Computed properties of BaSrAg4Pd2 (C2/m)

This crystal was modelled from BaMg2Pd (Cmcm) by replacing Mg by Ag, then making a 2 + 2 superlattice of Ba and Sr (001) planes (on the ordered crystal's own axes).

VASP relaxed the cell in r2SCAN, with PBE PAW potentials (Sr_sv, Pd, Ag, Ba_sv_GW), a 520 eV cutoff, Gaussian smearing of 0.1 eV. A copy was also relaxed with PBEsol (VASP) and the machine-learned potential PET-OMAD-S.

Computing times, on virtual CPUs of a shared AMD EPYC server
Method | k-points | One run
r2SCAN (VASP) | 8×8×2 | not given
r2SCAN (GPAW) | 8×8×2 | 18 min on 8 CPUs
PBEsol (VASP) | 8×8×2 | not given
PET-OMAD-S | n/a | under 1 s on 1 CPU
One run is the wall time to compute the 16-atom cell from scratch, at fixed geometry with those k-points, plus any analysis of its bands, orbitals and charges, which differs between methods.

The density of states is a broadened average over interpolated bands, and can be 20% or more from the value at the Fermi level itself.

data_BaSrAg4Pd2
_symmetry_space_group_name_H-M 'C2/m'
_symmetry_Int_Tables_number 12
_cell_length_a 10.611
_cell_length_b 4.581
_cell_length_c 15.306
_cell_angle_alpha 90
_cell_angle_beta 91.44
_cell_angle_gamma 90
loop_
_atom_site_label
_atom_site_fract_x
_atom_site_fract_y
_atom_site_fract_z
Ag1 0.366 0 0.5282
Ag2 0.3266 0 0.0341
Ag3 0.3412 0 0.228
Ag4 0.6314 0 0.2871
Pd1 0.2056 0 0.3808
Pd2 0.7709 0 0.1347
Sr1 0.0827 0 0.6211
Ba1 0.0535 0 0.1281

Property | Method and value
Formation energy (eV/atom) | r2SCAN gives −0.319, PBEsol gives −0.272, PET-OMAD-S gives −0.253
Volume per atom (Å³) | r2SCAN gives 23.24, PBEsol gives 22.30, PET-OMAD-S gives 22.48
Bulk modulus (GPa) | PET-OMAD-S gives 43
Density of states within 0.4 eV of E_F (states/eV per atom) | r2SCAN gives 0.34, PBEsol gives 0.37

It has no band gap in r2SCAN.

At 0 K, PET-OMAD-S finds no imaginary vibration in a supercell of 64 atoms.